Relaxed structures: PdNiSi2

Films of PdNiSi2 with (010) faces were cut to different thicknesses. Each has the bulk's composition, and bare surfaces. Indices refer to the conventional cell of the ordered crystal (Pmmn). On the tetragonal axes of the simpler crystal in which Ni and Pd aren't told apart, (010) is of the type {100}. The in-plane lattice was held at the bulk's, and all atoms relaxed.

The (010) surface of PdNiSi2 (Pmmn), 4.9 Å film, relaxed in r2SCAN (VASP):
12
Lattice="9.6762 0 0 0 3.2405 0 0 0 16.2901" pbc="T T F"
Si 0.785 1.62 6.54
Pd 8.007 1.62 6.603
Si 5.529 1.62 6.729
Ni 3.251 1.62 6.795
Pd 1.646 0 8.145
Si 4.138 0 8.145
Ni 6.463 0 8.145
Si 8.882 0 8.145
Ni 3.251 1.62 9.495
Si 5.529 1.62 9.562
Pd 8.007 1.62 9.688
Si 0.785 1.62 9.75

The (010) surface of PdNiSi2 (Pmmn), 4.9 Å film, relaxed in PBEsol (VASP):
12
Lattice="9.6993 0 0 0 3.1945 0 0 0 16.2901" pbc="T T F"
Si 0.785 1.597 6.52
Pd 8.021 1.597 6.597
Si 5.551 1.597 6.7
Ni 3.257 1.597 6.784
Pd 1.649 0 8.145
Si 4.146 0 8.145
Ni 6.48 0 8.145
Si 8.905 0 8.145
Ni 3.257 1.597 9.506
Si 5.551 1.597 9.59
Pd 8.021 1.597 9.694
Si 0.785 1.597 9.77

The (010) surface of PdNiSi2 (Pmmn), 6.6 Å film, relaxed in r2SCAN (VASP):
16
Lattice="9.6762 0 0 0 3.2405 0 0 0 17.9351" pbc="T T F"
Si 0.788 1.62 6.529
Pd 7.924 1.62 6.547
Si 5.484 1.62 6.727
Ni 3.208 1.62 6.814
Si 8.872 0 7.98
Si 4.098 0 8.144
Pd 1.615 0 8.21
Ni 6.407 0 8.175
Pd 8.061 1.62 9.725
Ni 3.269 1.62 9.76
Si 5.578 1.62 9.791
Si 0.805 1.62 9.955
Ni 6.468 0 11.121
Si 4.192 0 11.208
Pd 1.752 0 11.388
Si 8.888 0 11.406

The (010) surface of PdNiSi2 (Pmmn), 6.6 Å film, relaxed in PBEsol (VASP):
16
Lattice="9.6993 0 0 0 3.1945 0 0 0 17.9351" pbc="T T F"
Si 0.79 1.597 6.509
Pd 7.946 1.597 6.561
Si 5.509 1.597 6.697
Ni 3.217 1.597 6.797
Si 8.902 0 8.014
Pd 1.63 0 8.204
Si 4.107 0 8.151
Ni 6.425 0 8.18
Pd 8.069 1.597 9.731
Ni 3.275 1.597 9.755
Si 5.592 1.597 9.784
Si 0.798 1.597 9.921
Ni 6.482 0 11.138
Si 4.191 0 11.238
Pd 1.754 0 11.374
Si 8.909 0 11.426

The (010) surface of PdNiSi2 (Pmmn), 8.2 Å film, relaxed in r2SCAN (VASP):
20
Lattice="9.6762 0 0 0 3.2405 0 0 0 19.5801" pbc="T T F"
Si 0.821 1.62 6.495
Pd 7.957 1.62 6.567
Si 5.523 1.62 6.72
Ni 3.244 1.62 6.826
Si 8.886 0 8.02
Pd 1.652 0 8.21
Si 4.133 0 8.166
Ni 6.433 0 8.203
Si 0.756 1.62 9.79
Ni 3.311 1.62 9.79
Si 5.583 1.62 9.79
Pd 8.027 1.62 9.79
Pd 1.652 0 11.37
Si 4.133 0 11.414
Ni 6.433 0 11.377
Si 8.886 0 11.56
Ni 3.244 1.62 12.754
Si 5.523 1.62 12.86
Pd 7.957 1.62 13.014
Si 0.821 1.62 13.085

The (010) surface of PdNiSi2 (Pmmn), 8.2 Å film, relaxed in PBEsol (VASP):
20
Lattice="9.6993 0 0 0 3.1945 0 0 0 19.5801" pbc="T T F"
Si 0.818 1.597 6.479
Pd 7.972 1.597 6.571
Si 5.541 1.597 6.685
Ni 3.251 1.597 6.807
Si 8.911 0 8.036
Pd 1.663 0 8.202
Si 4.14 0 8.17
Ni 6.449 0 8.201
Si 0.758 1.597 9.79
Ni 3.313 1.597 9.79
Si 5.601 1.597 9.79
Pd 8.042 1.597 9.79
Pd 1.663 0 11.378
Si 4.14 0 11.41
Ni 6.449 0 11.379
Si 8.911 0 11.544
Ni 3.251 1.597 12.774
Si 5.541 1.597 12.895
Pd 7.972 1.597 13.01
Si 0.818 1.597 13.101

The (010) surface of PdNiSi2 (Pmmn), 9.9 Å film, relaxed in r2SCAN (VASP):
24
Lattice="9.6762 0 0 0 3.2405 0 0 0 21.2252" pbc="T T F"
Si 0.819 1.62 6.493
Pd 7.936 1.62 6.593
Si 5.516 1.62 6.786
Ni 3.239 1.62 6.864
Si 8.882 0 8.024
Pd 1.643 0 8.209
Si 4.121 0 8.202
Ni 6.424 0 8.257
Si 0.774 1.62 9.809
Ni 3.27 1.62 9.844
Si 5.549 1.62 9.811
Pd 8.009 1.62 9.8
Pd 1.667 0 11.425
Si 4.127 0 11.414
Ni 6.406 0 11.381
Si 8.902 0 11.416
Ni 3.253 1.62 12.968
Si 5.555 1.62 13.023
Pd 8.034 1.62 13.017
Si 0.795 1.62 13.201
Si 4.16 0 14.439
Ni 6.437 0 14.362
Pd 1.74 0 14.632
Si 8.857 0 14.732

The (010) surface of PdNiSi2 (Pmmn), 9.9 Å film, relaxed in PBEsol (VASP):
24
Lattice="9.6993 0 0 0 3.1945 0 0 0 21.2252" pbc="T T F"
Si 0.81 1.597 6.476
Pd 7.951 1.597 6.591
Si 5.533 1.597 6.728
Ni 3.242 1.597 6.83
Si 8.903 0 8.043
Pd 1.651 0 8.199
Si 4.125 0 8.195
Ni 6.433 0 8.241
Si 0.774 1.597 9.803
Ni 3.278 1.597 9.828
Si 5.571 1.597 9.811
Pd 8.018 1.597 9.798
Pd 1.682 0 11.427
Si 4.129 0 11.414
Ni 6.422 0 11.397
Si 8.925 0 11.422
Ni 3.266 1.597 12.984
Si 5.575 1.597 13.03
Pd 8.048 1.597 13.026
Si 0.796 1.597 13.183
Ni 6.457 0 14.395
Si 4.167 0 14.497
Pd 1.749 0 14.634
Si 8.889 0 14.75
